Crystal record: La2FeSiO6 (P4/mmm)

This crystal was modelled from La2CoSiO6 (P4/mmm; itself made from LaAlO3 by substitution) by replacing Co by Ni, then replacing Ni by Mn, then replacing Mn by Fe.

PBEsol: plane-wave DFT (VASP), gave the structure
MACE-MPA-0: machine-learned potential, relaxed for itself

Computing times, on virtual CPUs of a shared server
Method | k-points | One run
PBEsol (VASP) | 8×8×4 | 2.9 min on 4 CPUs
SCAN (VASP) | 8×8×4 | 24 min on 4 CPUs
MACE-MPA-0 | n/a | under 1 s on 1 CPU
One run is the wall time to compute the 10-atom cell from scratch, at fixed geometry with those k-points, plus any analysis of its bands, orbitals and charges, which differs between methods.

A machine-learned potential finds that this structure, once disturbed, distorts and gains at least 121 meV per atom. The density of states is a broadened average over interpolated bands, and can be 20% or more from the value at the Fermi level itself. PBEsol often misses the gap of magnetic compounds like this one. Bulk La2FeSiO6 was computed with parallel spins. At its relaxed geometry under PBEsol, one antiparallel start ends about 425 meV per magnetic atom higher, and no other order was tried.

The crystal is tetragonal (P4/mmm). Its primitive cell in fractional coordinates:
a, b, c = 3.741, 3.741, 7.763 Å; α, β, γ = 90°, 90°, 90°
O 0.5 0 0
O 0 0.5 0
O 0 0 0.2204
O 0.5 0 0.5
O 0 0.5 0.5
O 0 0 0.7796
Si 0 0 0
Fe 0 0 0.5
La 0.5 0.5 0.2627
La 0.5 0.5 0.7373

At 0 K, MACE-MPA-0 finds it unstable, with imaginary vibration at the zone centre (down to 219i cm⁻¹).

Formation energy (eV/atom): PBEsol gives −2.815
Spin moment per atom (μB): PBEsol gives 0.27
Volume per atom (Å³): PBEsol gives 10.87, MACE-MPA-0 gives 11.57
Bulk modulus (GPa): MACE-MPA-0 gives 172
Density of states at E_F (states/eV per atom): PBEsol gives 0.21

It has no band gap in PBEsol, and the states at the Fermi level are mainly Fe d.